CaSnGe2 (P4/mmm)

CaSnGe2 was derived from CaPb3 (Pm-3m) by replacing 33.3% of the Pb by Sn in an ordered pattern, then replacing Pb by Ge.

Method
Structure relaxed by r2SCAN in the program VASP. Relaxed separately: PBEsol (VASP) and the machine-learned potential PET-OMAD-S.

Computing times, on virtual CPUs of a shared Intel Xeon server
Method | k-points | One run
r2SCAN (VASP) | 8×8×8 | not given
r2SCAN (GPAW) | 8×8×8 | 2.2 min on 2 CPUs
PBEsol (VASP) | 8×8×8 | not given
PET-OMAD-S | n/a | under 1 s on 1 CPU
One run is the wall time to compute the 4-atom cell from scratch, at fixed geometry with those k-points, plus any analysis of its bands, orbitals and charges, which differs between methods.

A machine-learned potential finds that this structure, once disturbed, distorts and gains at least 41 meV per atom. The Fermi velocity is from interpolated bands, which at times puts it 10 to 20% too low. The density of states is a broadened average over interpolated bands, and can be 20% or more from the value at the Fermi level itself.

Structure
The crystal is tetragonal (P4/mmm). Its primitive cell in extended XYZ format, in Å:
4
Lattice="4.2804 0 0 0 4.5607 0 0 0 4.5607" pbc="T T T"
Ca 0 0 0
Sn 0 2.28 2.28
Ge 2.14 2.28 0
Ge 2.14 0 2.28

Stability
At 0 K, PET-OMAD-S finds it unstable, with imaginary vibration at the zone centre (down to 61i cm⁻¹).

Properties
Formation energy (eV/atom): r2SCAN gives −0.206, PBEsol gives −0.330, PET-OMAD-S gives −0.322
Volume per atom (Å³): r2SCAN gives 22.26, PBEsol gives 21.59, PET-OMAD-S gives 21.58
Bulk modulus (GPa): PET-OMAD-S gives 57
Density of states at E_F (states/eV per atom): r2SCAN gives 0.41, PBEsol gives 0.42
Mean Fermi velocity (10⁵ m/s): r2SCAN gives 7.1, PBEsol gives 6.6

It has no band gap in r2SCAN, and the states at the Fermi level are mainly Ge p and Sn p.